Relaxed structures: TiO2

In TiO2 at 8 GPa, every O atom was replaced by S or Se. Each began in the structure of TiO2, and the atoms and the lattice relaxed at 8 GPa within its symmetry.

TiS2 (P42/nmc), at 8 GPa, relaxed in PBEsol (VASP):
{"group": "P4_2/nmc", "origin": 2, "cell": {"a": 4.094, "c": 5.868}, "sites": [["S", "4d", 0.25, 0.25, 0.4523], ["Ti", "2b", 0.25, 0.75, 0.75]]}

TiSe2 (P42/nmc), at 8 GPa, relaxed in PBEsol (VASP):
{"group": "P4_2/nmc", "origin": 2, "cell": {"a": 4.303, "c": 6.184}, "sites": [["Se", "4d", 0.25, 0.25, 0.4565], ["Ti", "2b", 0.25, 0.75, 0.75]]}
